Tetragonal AuCuBi from first principles

This crystal was modelled from AuCuAs (P4/nmm; itself made from Cu2As by substitution) by replacing As by Bi.

Method
Structure relaxed by PBEsol in the program VASP. Relaxed separately: the machine-learned potential PET-OMat-S.

Computing times, on virtual CPUs of a shared server
Method | k-points | One run
PBEsol (VASP) | 10×10×7 | 3.4 min on 1 CPU
PET-OMat-S | n/a | under 1 s on 1 CPU
One run is the wall time to compute the 6-atom cell from scratch, at fixed geometry with those k-points, plus any analysis of its bands, orbitals and charges, which differs between methods.

The density of states is a broadened average over interpolated bands, and can be 20% or more from the value at the Fermi level itself.

Properties
Method | Formation energy (eV/atom) | Volume per atom (Å³) | Bulk modulus (GPa) | Density of states at E_F (states/eV per atom)
PBEsol | 0.055 | 19.46 | n/a | 0.36
PET-OMat-S | 0.061 | 20.17 | 80 | n/a

It has no band gap in PBEsol.

Stability
At 0 K, PET-OMat-S finds no imaginary vibration in a supercell of 24 atoms. In PBEsol it is unstable against its elements.

Structure
The crystal is tetragonal, P4/nmm (No. 129, origin choice 1), with a = 4.200 Å, c = 6.619 Å. Its sites are Cu 2c (1/2, 0, 0.246); Bi 2c (0, 1/2, 0.333); Au 2a (0, 0, 0).